Relaxed structures: GeSb2Te4

In GeSb2Te4, every Sb atom was replaced by Sc, Ga or Y. Each began in the structure of GeSb2Te4, and the atoms and the lattice relaxed within its symmetry.

GeY2Te4 (I-4m2), unstable to distortion according to a learned potential, relaxed in PBE (VASP):
{"group": "I-4m2", "cell": {"a": 6.143, "c": 12.129}, "sites": [["Ge", "2a", 0, 0, 0], ["Te", "4e", 0, 0, 0.2488], ["Te", "4f", 0, 0.5, 0.0039], ["Y", "2b", 0, 0, 0.5], ["Y", "2d", 0, 0.5, 0.75]]}

GeY2Te4 (I-4m2), held on the lattice of GeSb2Te4, relaxed in r2SCAN (VASP):
{"group": "I-4m2", "cell": {"a": 6.078, "c": 12.051}, "sites": [["Ge", "2a", 0, 0, 0], ["Te", "4e", 0, 0, 0.2481], ["Te", "4f", 0, 0.5, 0.0045], ["Y", "2b", 0, 0, 0.5], ["Y", "2d", 0, 0.5, 0.75]]}

GeY2Te4 (I-4m2), held on the lattice of GeSb2Te4, relaxed in PBE (VASP):
{"group": "I-4m2", "cell": {"a": 6.115, "c": 12.128}, "sites": [["Ge", "2a", 0, 0, 0], ["Te", "4e", 0, 0, 0.2488], ["Te", "4f", 0, 0.5, 0.0041], ["Y", "2b", 0, 0, 0.5], ["Y", "2d", 0, 0.5, 0.75]]}
